Relaxed structures: Al2Cd

Films of Al2Cd with (100) faces were cut to different thicknesses. Each has the bulk's composition, and bare surfaces. Indices refer to the conventional cell of the ordered crystal (I4/mmm). On the cubic axes of the simpler crystal in which Al and Cd aren't told apart, (100) is of the type {110}. The in-plane lattice was held at the bulk's, and all atoms relaxed.

The (100) surface of Al2Cd (I4/mmm), 6.1 Å film, relaxed in PBE (VASP):
12
Lattice="12.3242 0 0 0 3.0378 0 0 0 17.5511" pbc="T T F"
Al 3.656 1.519 6.537
Al 8.668 1.519 6.537
Cd 0 1.519 6.696
Cd 6.162 0 7.33
Al 2.036 0 8.212
Al 10.288 0 8.212
Al 4.126 1.519 9.339
Al 8.198 1.519 9.339
Cd 0 1.519 10.221
Cd 6.162 0 10.855
Al 2.506 0 11.015
Al 9.818 0 11.015

The (100) surface of Al2Cd (I4/mmm), 7.6 Å film, relaxed in PBE (VASP):
15
Lattice="12.3242 0 0 0 3.0378 0 0 0 19.0681" pbc="T T F"
Cd 0 1.519 6.342
Al 3.929 1.519 6.739
Al 8.395 1.519 6.739
Cd 6.162 0 7.914
Al 2.036 0 8.065
Al 10.288 0 8.065
Cd 0 1.519 9.534
Al 3.983 1.519 9.534
Al 8.341 1.519 9.534
Al 2.036 0 11.003
Al 10.288 0 11.003
Cd 6.162 0 11.154
Al 3.929 1.519 12.329
Al 8.395 1.519 12.329
Cd 0 1.519 12.726

The (100) surface of Al2Cd (I4/mmm), 9.1 Å film, relaxed in PBE (VASP):
18
Lattice="12.3242 0 0 0 3.0378 0 0 0 20.5852" pbc="T T F"
Cd 0 1.519 6.46
Al 3.807 1.519 6.807
Al 8.517 1.519 6.807
Cd 6.162 0 7.65
Al 1.964 0 8.151
Al 10.361 0 8.151
Al 3.992 1.519 9.555
Al 8.332 1.519 9.555
Cd 0 1.519 9.772
Cd 6.162 0 10.813
Al 2.17 0 11.031
Al 10.155 0 11.031
Al 4.199 1.519 12.434
Al 8.126 1.519 12.434
Cd 0 1.519 12.935
Al 2.355 0 13.778
Al 9.969 0 13.778
Cd 6.162 0 14.125

The (100) surface of Al2Cd (I4/mmm), 10.6 Å film, relaxed in PBE (VASP):
21
Lattice="12.3242 0 0 0 3.0378 0 0 0 22.1022" pbc="T T F"
Cd 0 1.519 6.435
Al 3.834 1.519 6.729
Al 8.491 1.519 6.729
Cd 6.162 0 7.741
Al 2.056 0 8.169
Al 10.268 0 8.169
Cd 0 1.519 9.6
Al 4.063 1.519 9.562
Al 8.261 1.519 9.562
Al 2.219 0 11.051
Cd 6.162 0 11.051
Al 10.105 0 11.051
Cd 0 1.519 12.502
Al 4.063 1.519 12.54
Al 8.261 1.519 12.54
Al 2.056 0 13.933
Al 10.268 0 13.933
Cd 6.162 0 14.362
Al 3.834 1.519 15.373
Al 8.491 1.519 15.373
Cd 0 1.519 15.667
